Hexagonal Au3Pd2In from first principles

This crystal was built from Au3Ag2In (P-6m2; itself made from Ag by substitution) by replacing Ag by Pd.

The geometry is from PBEsol (our DFT code, 420 eV cutoff) under symmetry constraints. Values from the machine-learned potential PET-OMat-S follow a separate relaxation.

Computing times, on virtual CPUs of a shared AMD EPYC server
Method | k-points | One run
PBEsol (our DFT code) | 14×14×3 | 33 s on 1 CPU
r2SCAN (GPAW) | 14×14×3 | not given
MS-PBEl (VASP) | 14×14×3 | not given
HSE06 (our DFT code) | 11×11×3 | 42 s on 6 CPUs
HSEsol (our DFT code) | 11×11×3 | 40 s on 6 CPUs
PET-OMat-S | n/a | under 1 s on 1 CPU
PBEsol+DMFT (w2dynamics) | 18×18×4 | not given
One run is the wall time to compute the 6-atom cell from scratch, at fixed geometry with those k-points, plus any analysis of its bands, orbitals and charges, which differs between methods. DMFT's k-points and times are for primitive cells, which can have fewer atoms, and one run covers its bands and all the iterations of its loop.

The plasma energy is the unscreened one, from the bands' slopes on the Fermi surface, which was sampled on a fine grid of its own, and not on the k-mesh. It is not the plasmon's energy, which is shifted by transitions between bands. Among metals that have been measured, Drude fits to optical data mostly come within 10% of such values for simple and noble metals. They are up to about 40% lower for transition metals and their compounds, and lower still for strongly correlated ones. The mean over directions is a root mean square. Spin-orbit coupling can matter with Au: in tests on metals with 5d elements, it lowered the plasma energy by 5% typically and 17% at most. The resistivity is only the part that phonons cause in a perfect, ordered crystal, by the Boltzmann equation with harmonic phonons and no thermal expansion. In tests, half of 74 compounds measured 1.1 to 2 times r2SCAN's value, or 1.2 to 2.1 times PBEsol's, in part from their defects. A quarter measured more, carbides often several times as much, and a few about a third less than was computed. Spin-orbit coupling is left out, and can matter with Au: in tests with Ta, W, Re, Ir and Pt, leaving it out put the resistivity 4 to 36% low. The mean over directions is the inverse of the mean conductivity, and is near a polycrystal's value.

The crystal is hexagonal (P-6m2). Its primitive cell in extended XYZ format, in Å:
6
Lattice="2.951 0 0 -1.4755 2.5556 0 0 0 13.3667" pbc="T T T"
Pd 0 1.704 4.551
Pd 0 1.704 8.816
In 1.475 0.852 6.683
Au 0 1.704 0
Au 1.475 0.852 2.307
Au 1.475 0.852 11.06

At 0 K, PBEsol finds no imaginary vibration in a supercell of 300 atoms.

Property | Method and value
Formation energy (eV/atom) | PBEsol gives −0.127, PET-OMat-S gives −0.140
Volume per atom (Å³) | PBEsol gives 16.80, PET-OMat-S gives 17.81
Resistivity from phonons at 300 K (mean over directions), in μΩ cm | PBEsol gives 6.62
Drude plasma energy (mean over directions), in eV | PBEsol gives 6.46

It has no band gap in PBEsol. It has none in HSE06 or HSEsol either. Dynamical mean-field theory (PBEsol+DMFT in w2dynamics; U = 5.1 eV and J = 0.7 eV on Pd d) describes the paramagnet at 600 K. Such results depend on U and J. The paramagnet is a Fermi liquid. It has a mass enhancement of 1.0 and no large unscreened d moment.